Orthorhombic TaNbAu8 from first principles

TaNbAu8 was built from TaAu4 (I4/mmm) by replacing 50% of the Ta by Nb in an ordered pattern.

How was it computed?
r2SCAN: meta-GGA DFT (our DFT code), gave the structure
HSE06: hybrid DFT (our DFT code), relaxed for itself
PBEsol: plane-wave DFT (our DFT code), relaxed for itself
SevenNet-0: machine-learned potential, relaxed for itself

Computing times, on virtual CPUs of a shared AMD EPYC server
Method | k-points | One run
r2SCAN (our DFT code) | 8×8×8 | 1.7 min on 2 CPUs
PBEsol (our DFT code) | 8×8×8 | 2.1 min on 1 CPU
TASK (VASP) | 8×8×8 | not given
SCAN (VASP) | 8×8×8 | not given
HSE06 (our DFT code) | 8×8×8 | 57 s on 16 CPUs
HISS (our DFT code) | 8×8×8 | 65 s on 16 CPUs
SevenNet-0 | n/a | under 1 s on 1 CPU
One run is the wall time to compute the 10-atom cell from scratch, at fixed geometry with those k-points, plus any analysis of its bands, orbitals and charges, which differs between methods.

HSE06 tends to make a metal's bands too wide and its moments too large, so a GGA is often nearer to measurement. The density of states is a broadened average over interpolated bands, and can be 20% or more from the value at the Fermi level itself.

What does the calculation predict?
Formation energy (eV/atom): r2SCAN gives −0.082, HSE06 gives −0.059, PBEsol gives −0.096, SevenNet-0 gives −0.088
Volume per atom (Å³): r2SCAN gives 17.50, HSE06 gives 17.47, PBEsol gives 17.02, SevenNet-0 gives 18.20
Bulk modulus (GPa): PBEsol gives 184
Density of states within 0.4 eV of E_F (states/eV per atom): r2SCAN gives 0.45, HSE06 gives 0.38, PBEsol gives 0.48

It has no band gap in r2SCAN. It has none in HSE06 or HISS either.

What is known of its stability?
At 0 K, r2SCAN finds no imaginary vibration at the zone centre, though SevenNet-0 finds almost no stiffness against one strain.

Where are the atoms?
data_TaNbAu8
_symmetry_space_group_name_H-M 'Cmmm'
_symmetry_Int_Tables_number 65
_cell_length_a 4.155
_cell_length_b 20.282
_cell_length_c 4.154
_cell_angle_alpha 90
_cell_angle_beta 90
_cell_angle_gamma 90
loop_
_atom_site_label
_atom_site_fract_x
_atom_site_fract_y
_atom_site_fract_z
Nb1 0 0 0
Ta1 0 0.5 0.5
Au1 0 0.1994 0
Au2 0 0.3005 0.5
Au3 0 0.4033 0
Au4 0 0.0967 0.5